Relaxed structures: MgPd4Zn2Ga

One point defect at a time was put into MgPd4Zn2Ga: Zn vacancy (next to 4 Ga and 8 Pd); Ga vacancy. The perfect cell has 32 atoms. Its lattice was held, and the atoms relaxed.

MgPd4Zn2Ga (P4/mmm), relaxed in r2SCAN+SOC:
{"group": "P4/mmm", "cell": {"a": 4.075, "c": 6.96}, "sites": [["Ga", "1d", 0.5, 0.5, 0.5], ["Mg", "1a", 0, 0, 0], ["Pd", "4i", 0, 0.5, 0.2603], ["Zn", "1b", 0, 0, 0.5], ["Zn", "1c", 0.5, 0.5, 0]]}

A neutral Zn vacancy (next to 4 Ga and 8 Pd) in MgPd4Zn2Ga (P4/mmm), 32-atom cell, relaxed in r2SCAN:
{"group": "I4/mmm", "cell": {"a": 8.146, "c": 13.937}, "sites": [["Ga", "8h", 0.2434, 0.2434, 0], ["Mg", "4d", 0, 0.5, 0.25], ["Mg", "4e", 0, 0, 0.2503], ["Pd", "16n", 0, 0.2482, 0.1193], ["Pd", "16n", 0, 0.2499, 0.3815], ["Zn", "2b", 0, 0, 0.5], ["Zn", "4c", 0, 0.5, 0], ["Zn", "8f", 0.25, 0.25, 0.25]]}

A neutral Zn vacancy (next to 4 Ga and 8 Pd) in MgPd4Zn2Ga (P4/mmm), 32-atom cell, relaxed in PBEsol:
{"group": "I4/mmm", "cell": {"a": 8.093, "c": 13.914}, "sites": [["Ga", "8h", 0.2434, 0.2434, 0], ["Mg", "4d", 0, 0.5, 0.25], ["Mg", "4e", 0, 0, 0.2503], ["Pd", "16n", 0, 0.2481, 0.119], ["Pd", "16n", 0, 0.2499, 0.3818], ["Zn", "2b", 0, 0, 0.5], ["Zn", "4c", 0, 0.5, 0], ["Zn", "8f", 0.25, 0.25, 0.25]]}

A neutral Ga vacancy in MgPd4Zn2Ga (P4/mmm), 32-atom cell, relaxed in r2SCAN:
{"group": "I4/mmm", "cell": {"a": 8.146, "c": 13.937}, "sites": [["Ga", "2a", 0, 0, 0], ["Ga", "4c", 0, 0.5, 0], ["Mg", "8f", 0.25, 0.25, 0.25], ["Pd", "16n", 0, 0.249, 0.1178], ["Pd", "16n", 0, 0.2507, 0.3783], ["Zn", "4d", 0, 0.5, 0.25], ["Zn", "4e", 0, 0, 0.2529], ["Zn", "8h", 0.2407, 0.2407, 0.5]]}

A neutral Ga vacancy in MgPd4Zn2Ga (P4/mmm), 32-atom cell, relaxed in PBEsol:
{"group": "I4/mmm", "cell": {"a": 8.093, "c": 13.914}, "sites": [["Ga", "2a", 0, 0, 0], ["Ga", "4c", 0, 0.5, 0], ["Mg", "8f", 0.25, 0.25, 0.25], ["Pd", "16n", 0, 0.2491, 0.1176], ["Pd", "16n", 0, 0.2501, 0.3788], ["Zn", "4d", 0, 0.5, 0.25], ["Zn", "4e", 0, 0, 0.2524], ["Zn", "8h", 0.2409, 0.2409, 0.5]]}

A neutral Ga vacancy in MgPd4Zn2Ga (P4/mmm), 32-atom cell, relaxed in r2SCAN+SOC:
{"group": "I4/mmm", "cell": {"a": 8.15, "c": 13.92}, "sites": [["Ga", "2a", 0, 0, 0], ["Ga", "4c", 0, 0.5, 0], ["Mg", "8f", 0.25, 0.25, 0.25], ["Pd", "16n", 0, 0.249, 0.1178], ["Pd", "16n", 0, 0.2507, 0.3784], ["Zn", "4d", 0, 0.5, 0.25], ["Zn", "4e", 0, 0, 0.253], ["Zn", "8h", 0.2408, 0.2408, 0.5]]}
